Tetragonal ScNi2Ge2 from first principles

ScNi2Ge2 was built from ScNi2Si2 (I4/mmm) by replacing Si by Ge.

The geometry is from PBEsol (VASP, 500 eV cutoff) under symmetry constraints. Values from the machine-learned potential SevenNet-0 and r2SCAN (VASP) follow a separate relaxation.

Computing times, on virtual CPUs of a shared Intel Xeon server
Method | k-points | One run
PBEsol (VASP) | 10×10×10 | 2.5 min on 1 CPU
r2SCAN (VASP) | 10×10×10 | 2.6 min on 4 CPUs
SevenNet-0 | n/a | under 1 s on 1 CPU
One run is the wall time to compute the 5-atom cell from scratch, at fixed geometry with those k-points, plus any analysis of its bands, orbitals and charges, which differs between methods.

PBEsol: The thermal expansion follows from the elastic constants, which in this metal change too much with the k-mesh or smearing. The properties listed below are for a state with no moment on Ni. The density of states is a broadened average over interpolated bands, and can be 20% or more from the value at the Fermi level itself.

{"space_group": "I4/mmm (No. 139)", "abc_angstrom": [3.86, 3.86, 9.842], "angles": [90, 90, 90], "sites": [["Ge", "4e", 0, 0, 0.378], ["Sc", "2a", 0, 0, 0], ["Ni", "4d", 0, 0.5, 0.25]]}

Formation energy (eV/atom): PBEsol gives −0.643, SevenNet-0 gives −0.616
Volume per atom (Å³): PBEsol gives 14.66, SevenNet-0 gives 15.11, r2SCAN gives 14.88
Bulk modulus (GPa): PBEsol gives 136, SevenNet-0 gives 128
Density of states at E_F (states/eV per atom): PBEsol gives 0.77, r2SCAN gives 0.70
Shear modulus (GPa): PBEsol gives 43, SevenNet-0 gives 22
Debye temperature from elasticity (K): PBEsol gives 341, SevenNet-0 gives 246
Highest phonon at Γ (cm⁻¹): PBEsol gives 285, SevenNet-0 gives 262, r2SCAN gives 277

It has no band gap in PBEsol, and the states at the Fermi level are mainly Ni d and Sc d.

At 0 K, PBEsol finds no imaginary vibration at the zone centre.